Computed properties of BaSrHfTiO6 (P4/mmm)

BaSrHfTiO6 was modelled from BaSrHfZrO6 (F-43m) by rearranging the Zr and Hf atoms into a pattern of space group P42/mmc, then replacing Zr by Ti, then rearranging the Sr and Ba atoms into a pattern of space group P4/mmm.

How was it computed?
Our DFT code relaxed the cell in PBEsol, with our DFT code's soft PAW datasets, plane waves to 420 eV, Gaussian smearing of 0.02 eV. That geometry also served for the hybrid HSE06 (our DFT code).

Computing times, on virtual CPUs of a shared Intel Xeon (Granite Rapids) server
Method | k-points | One run
PBEsol (our DFT code) | 4×4×3 | 27 s on 1 CPU
r2SCAN (VASP) | 4×4×3 | not given
HSE06 (our DFT code) | 2×2×2 | 4.1 min on 1 CPU
One run is the wall time to compute the 20-atom cell from scratch, at fixed geometry with those k-points, plus any analysis of its bands, orbitals and charges, which differs between methods.

A machine-learned potential finds that this structure, once disturbed, distorts and gains at least 8 meV per atom.

Where are the atoms?
{"space_group": "P4/mmm (No. 123)", "abc_angstrom": [5.688, 5.688, 8.108], "angles": [90, 90, 90], "sites": [["O", "1a", 0, 0, 0], ["O", "1d", 0.5, 0.5, 0.5], ["O", "1b", 0, 0, 0.5], ["O", "1c", 0.5, 0.5, 0], ["O", "8r", 0.2429, 0.2429, 0.2571], ["Sr", "2e", 0, 0.5, 0.5], ["Ba", "2f", 0, 0.5, 0], ["Ti", "2g", 0, 0, 0.2555], ["Hf", "2h", 0.5, 0.5, 0.2527]]}

What does the calculation predict?
Band gap (eV): PBEsol gives 2.42, HSE06 gives 3.95
Formation energy (eV/atom): PBEsol gives −3.309
Volume per atom (Å³): PBEsol gives 13.11
Bulk modulus (GPa): PBEsol gives 175

In PBEsol the gap is direct in this ordered cell; the valence edge is mainly O p; the conduction edge is mainly Ti d.

What is known of its stability?
At 0 K, PBEsol finds it unstable, with imaginary vibration at the zone centre (down to 266i cm⁻¹).